Relaxed structures: YAlO3

Biaxial strain was applied to YAlO3 in the (0001) plane. Positive strain is tensile. Indices refer to the conventional cell of the ordered crystal (P3m1). The atoms and the rest of the lattice relaxed, so that the only stress is the imposed one.

YAlO3 (P3m1), relaxed in GAM (VASP):
{"group": "P3m1", "cell": {"a": 3.323, "c": 6.909}, "sites": [["Al", "1a", 0, 0, 0.6486], ["O", "1a", 0, 0, 0.3969], ["O", "1b", "1/3", "2/3", 0.0583], ["O", "1c", "2/3", "1/3", 0.6985], ["Y", "1c", "2/3", "1/3", 0.1976]]}

YAlO3 (P3m1), -1% biaxial strain in the (0001) plane, relaxed in r2SCAN (VASP):
{"group": "P3m1", "cell": {"a": 3.273, "c": 6.529}, "sites": [["Al", "1a", 0, 0, 0.6658], ["O", "1a", 0, 0, 0.3966], ["O", "1b", "1/3", "2/3", 0.0368], ["O", "1c", "2/3", "1/3", 0.7069], ["Y", "1c", "2/3", "1/3", 0.1939]]}

YAlO3 (P3m1), -1% biaxial strain in the (0001) plane, relaxed in PBEsol (Quantum ESPRESSO):
{"group": "P3m1", "cell": {"a": 3.283, "c": 6.334}, "sites": [["Al", "1a", 0, 0, 0.6741], ["O", "1a", 0, 0, 0.3938], ["O", "1b", "1/3", "2/3", 0.03], ["O", "1c", "2/3", "1/3", 0.7102], ["Y", "1c", "2/3", "1/3", 0.1918]]}

YAlO3 (P3m1), -1% biaxial strain in the (0001) plane, relaxed in GAM (VASP):
{"group": "P3m1", "cell": {"a": 3.29, "c": 6.979}, "sites": [["Al", "1a", 0, 0, 0.6472], ["O", "1a", 0, 0, 0.3979], ["O", "1b", "1/3", "2/3", 0.0582], ["O", "1c", "2/3", "1/3", 0.6982], ["Y", "1c", "2/3", "1/3", 0.1985]]}

YAlO3 (P3m1), -2% biaxial strain in the (0001) plane, relaxed in r2SCAN (VASP):
{"group": "P3m1", "cell": {"a": 3.24, "c": 6.617}, "sites": [["Al", "1a", 0, 0, 0.6634], ["O", "1a", 0, 0, 0.3979], ["O", "1b", "1/3", "2/3", 0.0375], ["O", "1c", "2/3", "1/3", 0.7063], ["Y", "1c", "2/3", "1/3", 0.1949]]}

YAlO3 (P3m1), -2% biaxial strain in the (0001) plane, relaxed in PBEsol (Quantum ESPRESSO):
{"group": "P3m1", "cell": {"a": 3.25, "c": 6.442}, "sites": [["Al", "1a", 0, 0, 0.6705], ["O", "1a", 0, 0, 0.3953], ["O", "1b", "1/3", "2/3", 0.0317], ["O", "1c", "2/3", "1/3", 0.7096], ["Y", "1c", "2/3", "1/3", 0.1927]]}

YAlO3 (P3m1), -2% biaxial strain in the (0001) plane, relaxed in GAM (VASP):
{"group": "P3m1", "cell": {"a": 3.257, "c": 7.049}, "sites": [["Al", "1a", 0, 0, 0.6458], ["O", "1a", 0, 0, 0.3989], ["O", "1b", "1/3", "2/3", 0.0581], ["O", "1c", "2/3", "1/3", 0.6977], ["Y", "1c", "2/3", "1/3", 0.1995]]}

YAlO3 (P3m1), -3% biaxial strain in the (0001) plane, relaxed in r2SCAN (VASP):
{"group": "P3m1", "cell": {"a": 3.207, "c": 6.705}, "sites": [["Al", "1a", 0, 0, 0.661], ["O", "1a", 0, 0, 0.3992], ["O", "1b", "1/3", "2/3", 0.0382], ["O", "1c", "2/3", "1/3", 0.7059], ["Y", "1c", "2/3", "1/3", 0.1957]]}

YAlO3 (P3m1), -3% biaxial strain in the (0001) plane, relaxed in PBEsol (Quantum ESPRESSO):
{"group": "P3m1", "cell": {"a": 3.217, "c": 6.549}, "sites": [["Al", "1a", 0, 0, 0.667], ["O", "1a", 0, 0, 0.3968], ["O", "1b", "1/3", "2/3", 0.0334], ["O", "1c", "2/3", "1/3", 0.7092], ["Y", "1c", "2/3", "1/3", 0.1937]]}

YAlO3 (P3m1), -3% biaxial strain in the (0001) plane, relaxed in GAM (VASP):
{"group": "P3m1", "cell": {"a": 3.223, "c": 7.117}, "sites": [["Al", "1a", 0, 0, 0.6444], ["O", "1a", 0, 0, 0.3999], ["O", "1b", "1/3", "2/3", 0.0578], ["O", "1c", "2/3", "1/3", 0.6974], ["Y", "1c", "2/3", "1/3", 0.2004]]}

YAlO3 (P3m1), -3% biaxial strain in the (0001) plane, other dimensions held, relaxed in r2SCAN (VASP):
{"group": "P3m1", "cell": {"a": 3.207, "c": 6.443}, "sites": [["Al", "1a", 0, 0, 0.6718], ["O", "1a", 0, 0, 0.3982], ["O", "1b", "1/3", "2/3", 0.0273], ["O", "1c", "2/3", "1/3", 0.7093], ["Y", "1c", "2/3", "1/3", 0.1934]]}

YAlO3 (P3m1), -3% biaxial strain in the (0001) plane, other dimensions held, relaxed in PBEsol (Quantum ESPRESSO):
{"group": "P3m1", "cell": {"a": 3.217, "c": 6.228}, "sites": [["Al", "1a", 0, 0, 0.6819], ["O", "1a", 0, 0, 0.3953], ["O", "1b", "1/3", "2/3", 0.0196], ["O", "1c", "2/3", "1/3", 0.7111], ["Y", "1c", "2/3", "1/3", 0.1922]]}

YAlO3 (P3m1), -3% biaxial strain in the (0001) plane, other dimensions held, relaxed in GAM (VASP):
{"group": "P3m1", "cell": {"a": 3.223, "c": 6.908}, "sites": [["Al", "1a", 0, 0, 0.6524], ["O", "1a", 0, 0, 0.3997], ["O", "1b", "1/3", "2/3", 0.0486], ["O", "1c", "2/3", "1/3", 0.7025], ["Y", "1c", "2/3", "1/3", 0.1969]]}
